Relaxed structures: In3GaTe3Se

In In3GaTe3Se, a fraction x of the In atoms was replaced by Al. Every composition used one cell of 8 atoms with 3 of these sites, and the atoms and the lattice relaxed.

In3GaTe3Se (Immm), unstable to distortion according to a learned potential, relaxed in WC (SIESTA):
{"group": "Immm", "cell": {"a": 6.04, "b": 6.085, "c": 11.995}, "sites": [["Ga", "2c", 0, 0, 0.5], ["In", "2a", 0, 0, 0], ["In", "4j", 0, 0.5, 0.2609], ["Se", "2b", 0, 0.5, 0.5], ["Te", "2d", 0, 0.5, 0], ["Te", "4i", 0, 0, 0.254]]}

AlIn2GaTe3Se (Immm), unstable to distortion according to a learned potential, relaxed in PBEsol (GPAW):
{"group": "Immm", "cell": {"a": 5.935, "b": 5.947, "c": 11.711}, "sites": [["Al", "2a", 0, 0, 0], ["Ga", "2c", 0, 0, 0.5], ["In", "4j", 0, 0.5, 0.2603], ["Se", "2b", 0, 0.5, 0.5], ["Te", "2d", 0, 0.5, 0], ["Te", "4i", 0, 0, 0.2417]]}

AlIn2GaTe3Se (Immm), unstable to distortion according to a learned potential, relaxed in WC (SIESTA):
{"group": "Immm", "cell": {"a": 5.989, "b": 6.0, "c": 11.824}, "sites": [["Al", "2a", 0, 0, 0], ["Ga", "2c", 0, 0, 0.5], ["In", "4j", 0, 0.5, 0.2601], ["Se", "2b", 0, 0.5, 0.5], ["Te", "2d", 0, 0.5, 0], ["Te", "4i", 0, 0, 0.2401]]}

Al2InGaTe3Se (Immm), relaxed in PBEsol (GPAW):
{"group": "Immm", "cell": {"a": 5.786, "b": 5.843, "c": 11.583}, "sites": [["Al", "4j", 0, 0.5, 0.2634], ["Ga", "2c", 0, 0, 0.5], ["In", "2a", 0, 0, 0], ["Se", "2b", 0, 0.5, 0.5], ["Te", "2d", 0, 0.5, 0], ["Te", "4i", 0, 0, 0.255]]}

Al2InGaTe3Se (Immm), relaxed in WC (SIESTA):
{"group": "Immm", "cell": {"a": 5.835, "b": 5.888, "c": 11.691}, "sites": [["Al", "4j", 0, 0.5, 0.2634], ["Ga", "2c", 0, 0, 0.5], ["In", "2a", 0, 0, 0], ["Se", "2b", 0, 0.5, 0.5], ["Te", "2d", 0, 0.5, 0], ["Te", "4i", 0, 0, 0.2548]]}

Al3GaTe3Se (Immm), unstable to distortion according to a learned potential, relaxed in PBEsol (GPAW):
{"group": "Immm", "cell": {"a": 5.712, "b": 5.737, "c": 11.358}, "sites": [["Al", "2a", 0, 0, 0], ["Al", "4j", 0, 0.5, 0.2627], ["Ga", "2c", 0, 0, 0.5], ["Se", "2b", 0, 0.5, 0.5], ["Te", "2d", 0, 0.5, 0], ["Te", "4i", 0, 0, 0.245]]}

Al3GaTe3Se (Immm), unstable to distortion according to a learned potential, relaxed in WC (SIESTA):
{"group": "Immm", "cell": {"a": 5.757, "b": 5.779, "c": 11.45}, "sites": [["Al", "2a", 0, 0, 0], ["Al", "4j", 0, 0.5, 0.2625], ["Ga", "2c", 0, 0, 0.5], ["Se", "2b", 0, 0.5, 0.5], ["Te", "2d", 0, 0.5, 0], ["Te", "4i", 0, 0, 0.2442]]}
